Relaxed structures: CoCuAl2

Films of CoCuAl2 with (110) faces were cut to different thicknesses. Each has the bulk's composition, and bare surfaces. The in-plane lattice was held at the bulk's, and all atoms relaxed.

The (110) surface of CoCuAl2 (P4/mmm), 4.0 Å film, spin-polarized, relaxed in PBEsol (GPAW):
8
Lattice="5.9558 0 0 0 4.0379 0 0 0 15.019" pbc="T T F"
Al 1.571 0 6.482
Al 4.385 0 6.482
Cu 0 2.019 6.461
Co 2.978 2.019 6.525
Co 2.978 0 8.494
Al 1.571 2.019 8.537
Al 4.385 2.019 8.537
Cu 0 0 8.558

The (110) surface of CoCuAl2 (P4/mmm), 6.1 Å film, spin-polarized, relaxed in PBEsol (GPAW):
12
Lattice="5.9558 0 0 0 4.0379 0 0 0 17.038" pbc="T T F"
Al 1.59 0 6.417
Al 4.366 0 6.417
Cu 0 2.019 6.511
Co 2.978 2.019 6.592
Cu 0 0 8.519
Co 2.978 0 8.519
Al 1.583 2.019 8.519
Al 4.373 2.019 8.519
Co 2.978 2.019 10.446
Cu 0 2.019 10.527
Al 1.59 0 10.62
Al 4.366 0 10.62

The (110) surface of CoCuAl2 (P4/mmm), 8.1 Å film, spin-polarized, relaxed in PBEsol (GPAW):
16
Lattice="5.9558 0 0 0 4.0379 0 0 0 19.057" pbc="T T F"
Al 1.604 0 6.402
Al 4.352 0 6.402
Cu 0 2.019 6.507
Co 2.978 2.019 6.601
Cu 0 0 8.513
Al 1.583 2.019 8.502
Al 4.373 2.019 8.502
Co 2.978 0 8.555
Cu 0 2.019 10.544
Co 2.978 2.019 10.502
Al 1.583 0 10.555
Al 4.373 0 10.555
Co 2.978 0 12.456
Cu 0 0 12.55
Al 1.604 2.019 12.655
Al 4.352 2.019 12.655
